Relaxed structures: Ta2Al

One point defect at a time was put into Ta2Al: Ta vacancy (next to 4 Al and 8 Ta); N interstitial. The perfect cell has 24 atoms. Its lattice was held, and the atoms relaxed.

Ta2Al (I41/amd), relaxed in r2SCAN:
{"group": "I4_1/amd", "origin": 2, "cell": {"a": 3.971, "c": 26.043}, "sites": [["Al", "8e", 0, 0.25, 0.2929], ["Ta", "8e", 0, 0.25, 0.1238], ["Ta", "8e", 0, 0.25, 0.79]]}

Ta2Al (I41/amd), relaxed in PBEsol:
{"group": "I4_1/amd", "origin": 2, "cell": {"a": 3.953, "c": 25.871}, "sites": [["Al", "8e", 0, 0.25, 0.2929], ["Ta", "8e", 0, 0.25, 0.1239], ["Ta", "8e", 0, 0.25, 0.7901]]}

A neutral Ta vacancy (next to 4 Al and 8 Ta) in Ta2Al (I41/amd), 24-atom cell, relaxed in r2SCAN:
23
Lattice="-3.9714 3.9714 0 3.9714 3.9714 0 1.9857 1.9857 -13.0215" pbc="T T T"
Ta 0.02 5.913 -13.003
Ta 3.951 6.001 -13.003
Al 1.986 1.986 -10.871
Al 1.986 5.957 -10.866
Ta 0 3.971 -10.78
Ta 3.971 3.971 -10.769
Ta 0.003 5.951 -8.654
Ta 3.968 5.963 -8.654
Al 2.005 3.969 -8.622
Al 1.966 7.945 -8.622
Ta 1.986 1.986 -6.473
Ta 0 3.971 -6.544
Ta 1.986 5.957 -6.475
Ta 0.003 1.88 -4.358
Al -1.882 3.969 -4.382
Al 1.882 3.974 -4.382
Ta -0.003 6.063 -4.358
Ta 1.986 5.957 -2.251
Ta 1.986 1.986 -2.25
Al 0 3.971 -2.187
Al 3.971 3.971 -2.149
Ta 0.043 1.978 -0.032
Ta -0.043 5.965 -0.032

A neutral Ta vacancy (next to 4 Al and 8 Ta) in Ta2Al (I41/amd), 24-atom cell, relaxed in PBEsol:
23
Lattice="-3.9528 3.9528 0 3.9528 3.9528 0 1.9764 1.9764 -12.9356" pbc="T T T"
Ta 0.019 5.881 -12.92
Ta 3.934 5.977 -12.92
Al 1.976 1.976 -10.803
Al 1.976 5.929 -10.796
Ta 0 3.953 -10.71
Ta 3.953 3.953 -10.696
Al 2.003 3.951 -8.555
Ta 0.003 5.921 -8.596
Ta 3.95 5.937 -8.596
Al 1.95 7.908 -8.555
Ta 0 3.953 -6.497
Ta 1.976 1.976 -6.433
Ta 1.976 5.929 -6.434
Al -1.884 3.95 -4.36
Al 1.884 3.955 -4.36
Ta 0.004 1.875 -4.33
Ta -0.004 6.03 -4.33
Ta 1.976 1.976 -2.234
Al 0 3.953 -2.17
Ta 1.976 5.929 -2.236
Al 3.953 3.953 -2.136
Ta 0.047 1.97 -0.032
Ta -0.047 5.936 -0.032

A neutral N interstitial in Ta2Al (I41/amd), 24-atom cell, relaxed in r2SCAN:
{"group": "C222", "cell": {"a": 5.616, "b": 26.043, "c": 5.616}, "sites": [["Al", "4g", 0, 0.4164, 0], ["Al", "4h", 0, 0.0835, 0.5], ["Al", "8l", 0.2495, 0.1682, 0.7502], ["N", "2c", 0, 0.5, 0.5], ["Ta", "4g", 0, 0.0851, 0], ["Ta", "4g", 0, 0.2487, 0], ["Ta", "4h", 0, 0.2509, 0.5], ["Ta", "4h", 0, 0.4143, 0.5], ["Ta", "8l", 0.2405, 0.0006, 0.2405], ["Ta", "8l", 0.2488, 0.3346, 0.2509]]}

A neutral N interstitial in Ta2Al (I41/amd), 24-atom cell, relaxed in PBEsol:
{"group": "C222", "cell": {"a": 5.59, "b": 25.871, "c": 5.59}, "sites": [["Al", "4g", 0, 0.4166, 0], ["Al", "4h", 0, 0.0834, 0.5], ["Al", "8l", 0.2498, 0.1682, 0.7502], ["N", "2c", 0, 0.5, 0.5], ["Ta", "4g", 0, 0.0852, 0], ["Ta", "4g", 0, 0.2487, 0], ["Ta", "4h", 0, 0.2508, 0.5], ["Ta", "4h", 0, 0.4146, 0.5], ["Ta", "8l", 0.2406, 0.0005, 0.2405], ["Ta", "8l", 0.2488, 0.3344, 0.2511]]}
